Relaxed structures: Nb4MnC2S4

The amount of Br in Nb4MnC2S4 was varied, by putting it in place of one S atom (4-fold site) in cells of 22 and 11 atoms. In each cell the atoms and the lattice relaxed.

Br substituting for S (4-fold site) in Nb4MnC2S4 (P2/m), 12.5% Br, spin-polarized, relaxed in PBEsol (VASP):
22
Lattice="0 -6.5821 0 5.7207 -3.2911 -0.0393 -1.9358 3.2911 8.6842" pbc="T T T"
Mn 5.709 -3.291 -0.017
Br 3.702 -6.582 1.309
S 0.942 -4.92 1.52
S 3.767 -3.291 1.508
S 0.942 -1.663 1.52
Nb 2.822 -4.86 3.229
Nb 0.018 -3.291 3.238
Nb 2.822 -1.722 3.229
Nb -0.057 0 3.218
C 4.743 -4.94 4.297
C 4.743 -1.642 4.297
C 1.887 0 4.32
C 1.885 -3.291 4.373
Nb 3.824 -6.582 5.422
Nb 0.908 -4.922 5.483
Nb 3.834 -3.291 5.471
Nb 0.908 -1.66 5.483
S 2.837 -4.938 7.145
S 2.837 -1.644 7.145
S 0.054 0 7.128
S -0.02 -3.291 7.153
Mn -1.752 0 8.584

Br substituting for S (4-fold site) in Nb4MnC2S4 (P2/m), 25% Br, spin-polarized, relaxed in PBEsol (VASP):
11
Lattice="0 -3.2923 0 -5.7528 0 0.1213 2.0669 0 -8.8298" pbc="T T T"
Br -0.023 0 -7.39
S -2.836 -1.646 -7.133
Nb -0.99 -1.646 -5.407
Nb -3.754 0 -5.392
C 1.001 -1.646 -4.427
C -1.864 0 -4.301
Nb 0.102 0 -3.252
Nb -2.834 -1.646 -3.156
S -0.873 -1.646 -1.525
S -3.714 0 -1.504
Mn -5.52 0 0.006
